Relaxed structures: MgTlSbCl6

In MgTlSbCl6, every Sb atom was replaced by As or Bi. Each began in the structure of MgTlSbCl6, and the atoms and the lattice relaxed within its symmetry.

MgTlSbCl6 (P312), relaxed in PBEsol (VASP):
{"group": "P312", "cell": {"a": 6.687, "c": 6.886}, "sites": [["Cl", "6l", 0.0169, 0.3776, 0.7131], ["Mg", "1d", "1/3", "2/3", 0.5], ["Sb", "1f", "2/3", "1/3", 0.5], ["Tl", "1a", 0, 0, 0]]}

MgTlSbCl6 (P312), relaxed in r2SCAN (our DFT code):
{"group": "P312", "cell": {"a": 6.739, "c": 7.005}, "sites": [["Cl", "6l", 0.0169, 0.378, 0.71], ["Mg", "1d", "1/3", "2/3", 0.5], ["Sb", "1f", "2/3", "1/3", 0.5], ["Tl", "1a", 0, 0, 0]]}

MgTlSbCl6 (P312), relaxed in rVV10+SOC (our DFT code) (doubtful: it relaxed to a cell whose proportions differ from the given one's by over 8%):
{"group": "P312", "cell": {"a": 6.827, "c": 6.631}, "sites": [["Cl", "6l", 0.0189, 0.3862, 0.7259], ["Mg", "1d", "1/3", "2/3", 0.5], ["Sb", "1f", "2/3", "1/3", 0.5], ["Tl", "1a", 0, 0, 0]]}

MgTlSbCl6 (P312), relaxed in rMS-RPBEl (VASP):
{"group": "P312", "cell": {"a": 6.874, "c": 7.394}, "sites": [["Cl", "6l", 0.0139, 0.3799, 0.7001], ["Mg", "1d", "1/3", "2/3", 0.5], ["Sb", "1f", "2/3", "1/3", 0.5], ["Tl", "1a", 0, 0, 0]]}

MgTlSbCl6 (P312), relaxed in LDA (SIESTA) (doubtful: it relaxed to a cell whose proportions differ from the given one's by over 8%):
{"group": "P312", "cell": {"a": 6.71, "c": 6.419}, "sites": [["Cl", "6l", 0.0192, 0.3891, 0.7331], ["Mg", "1d", "1/3", "2/3", 0.5], ["Sb", "1f", "2/3", "1/3", 0.5], ["Tl", "1a", 0, 0, 0]]}

MgTlAsCl6 (P312), relaxed in PBEsol (VASP):
{"group": "P312", "cell": {"a": 6.45, "c": 6.989}, "sites": [["As", "1f", "2/3", "1/3", 0.5], ["Cl", "6l", 0.3688, 0.0001, 0.7044], ["Mg", "1d", "1/3", "2/3", 0.5], ["Tl", "1a", 0, 0, 0]]}

MgTlAsCl6 (P312), relaxed in r2SCAN (our DFT code):
{"group": "P312", "cell": {"a": 6.494, "c": 7.124}, "sites": [["As", "1f", "2/3", "1/3", 0.5], ["Cl", "6l", 0.0002, 0.3687, 0.701], ["Mg", "1d", "1/3", "2/3", 0.5], ["Tl", "1a", 0, 0, 0]]}

MgTlAsCl6 (P312), relaxed in rVV10+SOC (our DFT code):
{"group": "P312", "cell": {"a": 6.581, "c": 6.798}, "sites": [["As", "1f", "2/3", "1/3", 0.5], ["Cl", "6l", 0.0028, 0.3772, 0.715], ["Mg", "1d", "1/3", "2/3", 0.5], ["Tl", "1a", 0, 0, 0]]}

MgTlAsCl6 (P312), relaxed in rMS-RPBEl (VASP):
{"group": "P312", "cell": {"a": 6.642, "c": 7.435}, "sites": [["As", "1f", "2/3", "1/3", 0.5], ["Cl", "6l", 0.3744, 0.0022, 0.6935], ["Mg", "1d", "1/3", "2/3", 0.5], ["Tl", "1a", 0, 0, 0]]}

MgTlAsCl6 (P312), relaxed in LDA (SIESTA):
{"group": "P312", "cell": {"a": 6.457, "c": 6.647}, "sites": [["As", "1f", "2/3", "1/3", 0.5], ["Cl", "6l", 0.0029, 0.3773, 0.719], ["Mg", "1d", "1/3", "2/3", 0.5], ["Tl", "1a", 0, 0, 0]]}

MgTlBiCl6 (P312), relaxed in PBEsol (VASP):
{"group": "P312", "cell": {"a": 6.779, "c": 6.829}, "sites": [["Bi", "1f", "2/3", "1/3", 0.5], ["Cl", "6l", 0.023, 0.3809, 0.7166], ["Mg", "1d", "1/3", "2/3", 0.5], ["Tl", "1a", 0, 0, 0]]}

MgTlBiCl6 (P312), relaxed in rVV10+SOC (our DFT code) (doubtful: it relaxed to a cell whose proportions differ from the given one's by over 8%):
{"group": "P312", "cell": {"a": 6.917, "c": 6.568}, "sites": [["Bi", "1f", "2/3", "1/3", 0.5], ["Cl", "6l", 0.0251, 0.3888, 0.7296], ["Mg", "1d", "1/3", "2/3", 0.5], ["Tl", "1a", 0, 0, 0]]}

MgTlBiCl6 (P312), relaxed in rMS-RPBEl (VASP):
{"group": "P312", "cell": {"a": 6.961, "c": 7.363}, "sites": [["Bi", "1f", "2/3", "1/3", 0.5], ["Cl", "6l", 0.0196, 0.3826, 0.7026], ["Mg", "1d", "1/3", "2/3", 0.5], ["Tl", "1a", 0, 0, 0]]}

MgTlBiCl6 (P312), relaxed in LDA (SIESTA) (doubtful: it relaxed to a cell whose proportions differ from the given one's by over 8%):
{"group": "P312", "cell": {"a": 6.797, "c": 6.355}, "sites": [["Bi", "1f", "2/3", "1/3", 0.5], ["Cl", "6l", 0.0249, 0.3914, 0.7368], ["Mg", "1d", "1/3", "2/3", 0.5], ["Tl", "1a", 0, 0, 0]]}

MgTlAsCl6 (P312), held on the lattice of MgTlSbCl6, relaxed in HSE06 (our DFT code):
{"group": "P312", "cell": {"a": 6.76, "c": 7.158}, "sites": [["As", "1f", "2/3", "1/3", 0.5], ["Cl", "6l", 0.3798, 0.0031, 0.696], ["Mg", "1d", "1/3", "2/3", 0.5], ["Tl", "1a", 0, 0, 0]]}

MgTlAsCl6 (P312), held on the lattice of MgTlSbCl6, relaxed in PBEsol (VASP):
{"group": "P312", "cell": {"a": 6.687, "c": 6.886}, "sites": [["As", "1f", "2/3", "1/3", 0.5], ["Cl", "6l", 0.3769, 0.0019, 0.704], ["Mg", "1d", "1/3", "2/3", 0.5], ["Tl", "1a", 0, 0, 0]]}

MgTlAsCl6 (P312), held on the lattice of MgTlSbCl6, relaxed in r2SCAN (our DFT code):
{"group": "P312", "cell": {"a": 6.738, "c": 7.007}, "sites": [["As", "1f", "2/3", "1/3", 0.5], ["Cl", "6l", 0.3775, 0.0016, 0.7015], ["Mg", "1d", "1/3", "2/3", 0.5], ["Tl", "1a", 0, 0, 0]]}

MgTlAsCl6 (P312), held on the lattice of MgTlSbCl6, relaxed in rVV10+SOC (our DFT code) (doubtful: it relaxed to a cell whose proportions differ from the given one's by over 8%):
{"group": "P312", "cell": {"a": 6.826, "c": 6.631}, "sites": [["As", "1f", "2/3", "1/3", 0.5], ["Cl", "6l", 0.0011, 0.3825, 0.7168], ["Mg", "1d", "1/3", "2/3", 0.5], ["Tl", "1a", 0, 0, 0]]}

MgTlAsCl6 (P312), held on the lattice of MgTlSbCl6, relaxed in rMS-RPBEl (VASP):
{"group": "P312", "cell": {"a": 6.874, "c": 7.394}, "sites": [["As", "1f", "2/3", "1/3", 0.5], ["Cl", "6l", 0.3827, 0.0042, 0.6922], ["Mg", "1d", "1/3", "2/3", 0.5], ["Tl", "1a", 0, 0, 0]]}

MgTlAsCl6 (P312), held on the lattice of MgTlSbCl6, relaxed in LDA (SIESTA) (doubtful: it relaxed to a cell whose proportions differ from the given one's by over 8%):
{"group": "P312", "cell": {"a": 6.709, "c": 6.422}, "sites": [["As", "1f", "2/3", "1/3", 0.5], ["Cl", "6l", 0.001, 0.3837, 0.7226], ["Mg", "1d", "1/3", "2/3", 0.5], ["Tl", "1a", 0, 0, 0]]}
